Relaxed structures: Fe2Mn

The amount of Al in Fe2Mn was varied, by putting it in place of one Mn atom in cells of 27 and 12 atoms. In each cell the atoms and the lattice relaxed.

Al substituting for Mn in Fe2Mn (P-3m1), 11.1% Al, spin-polarized, not the ground state, relaxed in PBEsol (Quantum ESPRESSO):
{"group": "R-3m", "cell": {"a": 7.326, "c": 17.966}, "sites": [["Al", "3a", 0, 0, 0], ["Fe", "18h", 0.1033, 0.5517, 0.5533], ["Fe", "18h", 0.1073, 0.5536, 0.2231], ["Fe", "18h", 0.1082, 0.2165, 0.2232], ["Mn", "6c", 0, 0, 0.3316], ["Mn", "18f", 0, 0.3454, 0]]}
